Relaxed structures: LaNi4Cu

In LaNi4Cu, one Cu atom in 6 was replaced by Mn, Ag or Au. All runs used one cell of 36 atoms, in which the atoms and the lattice relaxed.

Mn substituting for Cu in LaNi4Cu (P-6m2), 1 in 6, spin-polarized, relaxed in r2SCAN:
{"group": "P-62m", "cell": {"a": 8.681, "c": 7.887}, "sites": [["Cu", "1b", 0, 0, 0.5], ["Cu", "2c", "1/3", "2/3", 0], ["Cu", "2d", "1/3", "2/3", 0.5], ["La", "3f", 0, 0.3421, 0], ["La", "3g", 0, 0.332, 0.5], ["Mn", "1a", 0, 0, 0], ["Ni", "3f", 0, 0.6747, 0], ["Ni", "3g", 0, 0.6607, 0.5], ["Ni", "6i", 0, 0.8316, 0.2518], ["Ni", "12l", 0.1662, 0.6678, 0.2491]]}

Mn substituting for Cu in LaNi4Cu (P-6m2), 1 in 6, spin-polarized, relaxed in PBEsol:
{"group": "P-62m", "cell": {"a": 8.594, "c": 7.854}, "sites": [["Cu", "1b", 0, 0, 0.5], ["Cu", "2c", "1/3", "2/3", 0], ["Cu", "2d", "1/3", "2/3", 0.5], ["La", "3f", 0, 0.6593, 0], ["La", "3g", 0, 0.6675, 0.5], ["Mn", "1a", 0, 0, 0], ["Ni", "3f", 0, 0.3261, 0], ["Ni", "3g", 0, 0.3371, 0.5], ["Ni", "6i", 0, 0.1676, 0.2503], ["Ni", "12l", 0.1659, 0.4981, 0.2493]]}

Ag substituting for Cu in LaNi4Cu (P-6m2), 1 in 6, spin-polarized, relaxed in r2SCAN:
{"group": "P-62m", "cell": {"a": 8.702, "c": 7.912}, "sites": [["Ag", "1a", 0, 0, 0], ["Cu", "1b", 0, 0, 0.5], ["Cu", "2c", "1/3", "2/3", 0], ["Cu", "2d", "1/3", "2/3", 0.5], ["La", "3f", 0, 0.3405, 0], ["La", "3g", 0, 0.3319, 0.5], ["Ni", "3f", 0, 0.6667, 0], ["Ni", "3g", 0, 0.6596, 0.5], ["Ni", "6i", 0, 0.8276, 0.2586], ["Ni", "12l", 0.1661, 0.6657, 0.2499]]}

Ag substituting for Cu in LaNi4Cu (P-6m2), 1 in 6, spin-polarized, relaxed in PBEsol:
{"group": "P-62m", "cell": {"a": 8.614, "c": 7.896}, "sites": [["Ag", "1a", 0, 0, 0], ["Cu", "1b", 0, 0, 0.5], ["Cu", "2c", "1/3", "2/3", 0], ["Cu", "2d", "1/3", "2/3", 0.5], ["La", "3f", 0, 0.3403, 0], ["La", "3g", 0, 0.3317, 0.5], ["Ni", "3f", 0, 0.6674, 0], ["Ni", "3g", 0, 0.6591, 0.5], ["Ni", "6i", 0, 0.8279, 0.2583], ["Ni", "12l", 0.1658, 0.6657, 0.2496]]}

Au substituting for Cu in LaNi4Cu (P-6m2), 1 in 6, spin-polarized, relaxed in r2SCAN:
{"group": "P-62m", "cell": {"a": 8.709, "c": 7.912}, "sites": [["Au", "1a", 0, 0, 0], ["Cu", "1b", 0, 0, 0.5], ["Cu", "2c", "1/3", "2/3", 0], ["Cu", "2d", "1/3", "2/3", 0.5], ["La", "3f", 0, 0.6593, 0], ["La", "3g", 0, 0.6682, 0.5], ["Ni", "3f", 0, 0.3354, 0], ["Ni", "3g", 0, 0.3396, 0.5], ["Ni", "6i", 0, 0.1728, 0.2579], ["Ni", "12l", 0.1662, 0.5007, 0.2501]]}

Au substituting for Cu in LaNi4Cu (P-6m2), 1 in 6, spin-polarized, relaxed in PBEsol:
{"group": "P-62m", "cell": {"a": 8.624, "c": 7.893}, "sites": [["Au", "1a", 0, 0, 0], ["Cu", "1b", 0, 0, 0.5], ["Cu", "2c", "1/3", "2/3", 0], ["Cu", "2d", "1/3", "2/3", 0.5], ["La", "3f", 0, 0.3407, 0], ["La", "3g", 0, 0.3318, 0.5], ["Ni", "3f", 0, 0.6654, 0], ["Ni", "3g", 0, 0.6602, 0.5], ["Ni", "6i", 0, 0.8275, 0.2578], ["Ni", "12l", 0.1658, 0.6654, 0.25]]}
